Relaxed structures: Be5O4S

One point defect at a time was put into Be5O4S: Be vacancy (site 1 of 5); Be vacancy (site 4 of 5); O vacancy (site 3 of 4). The perfect cell has 40 atoms. Its lattice was held, and the atoms relaxed.

A neutral Be vacancy (site 1 of 5) in Be5O4S (R3m), 40-atom cell, spin-polarized, relaxed in PBEsol (VASP):
{"group": "R3m", "cell": {"a": 5.697, "c": 34.993}, "sites": [["Be", "3a", 0, 0, 0.1863], ["Be", "3a", 0, 0, 0.3997], ["Be", "3a", 0, 0, 0.6152], ["Be", "3a", 0, 0, 0.793], ["Be", "9b", 0.0001, 0.5, 0.1861], ["Be", "9b", 0.0018, 0.5009, 0.7928], ["Be", "9b", 0.002, 0.501, 0.6158], ["Be", "9b", 0.0132, 0.5066, 0.0068], ["Be", "9b", 0.1731, 0.3461, 0.7322], ["O", "3a", 0, 0, 0.0577], ["O", "3a", 0, 0, 0.4474], ["O", "3a", 0, 0, 0.6583], ["O", "3a", 0, 0, 0.8424], ["O", "9b", 0.0016, 0.5008, 0.0532], ["O", "9b", 0.0035, 0.5018, 0.4483], ["O", "9b", 0.1672, 0.3344, 0.175], ["O", "9b", 0.1818, 0.3636, 0.9907], ["S", "3a", 0, 0, 0.2472], ["S", "9b", 0.0001, 0.5, 0.2484]]}

A neutral Be vacancy (site 4 of 5) in Be5O4S (R3m), 40-atom cell, spin-polarized, relaxed in PBEsol (VASP):
{"group": "R3m", "cell": {"a": 5.697, "c": 34.993}, "sites": [["Be", "3a", 0, 0, 0.007], ["Be", "3a", 0, 0, 0.4013], ["Be", "3a", 0, 0, 0.6137], ["Be", "3a", 0, 0, 0.7951], ["Be", "9b", 0.0002, 0.5001, 0.4017], ["Be", "9b", 0.0023, 0.5012, 0.7965], ["Be", "9b", 0.0136, 0.5068, 0.1835], ["Be", "9b", 0.1669, 0.3338, 0.3407], ["Be", "9b", 0.1731, 0.3461, 0.9468], ["O", "3a", 0, 0, 0.0524], ["O", "3a", 0, 0, 0.4456], ["O", "3a", 0, 0, 0.6584], ["O", "3a", 0, 0, 0.8415], ["O", "9b", 0.0011, 0.5005, 0.4471], ["O", "9b", 0.1674, 0.3348, 0.9917], ["O", "9b", 0.1674, 0.3348, 0.3857], ["O", "9b", 0.1798, 0.3596, 0.1743], ["S", "3a", 0, 0, 0.2442], ["S", "9b", 0.1674, 0.3348, 0.5822]]}

A neutral O vacancy (site 3 of 4) in Be5O4S (R3m), 40-atom cell, relaxed in PBEsol (VASP):
{"group": "R3m", "cell": {"a": 5.697, "c": 34.993}, "sites": [["Be", "3a", 0, 0, 0.0054], ["Be", "3a", 0, 0, 0.1902], ["Be", "3a", 0, 0, 0.4003], ["Be", "3a", 0, 0, 0.6105], ["Be", "3a", 0, 0, 0.7969], ["Be", "9b", 0.0001, 0.5001, 0.7953], ["Be", "9b", 0.001, 0.5005, 0.4005], ["Be", "9b", 0.002, 0.501, 0.6108], ["Be", "9b", 0.0066, 0.5033, 0.1898], ["Be", "9b", 0.1668, 0.3335, 0.3385], ["O", "3a", 0, 0, 0.0524], ["O", "3a", 0, 0, 0.4472], ["O", "3a", 0, 0, 0.6571], ["O", "9b", 0.0004, 0.5002, 0.4475], ["O", "9b", 0.001, 0.5005, 0.6574], ["O", "9b", 0.1668, 0.3335, 0.3855], ["O", "9b", 0.1669, 0.3338, 0.1756], ["S", "3a", 0, 0, 0.2499], ["S", "9b", 0.1669, 0.3339, 0.582]]}
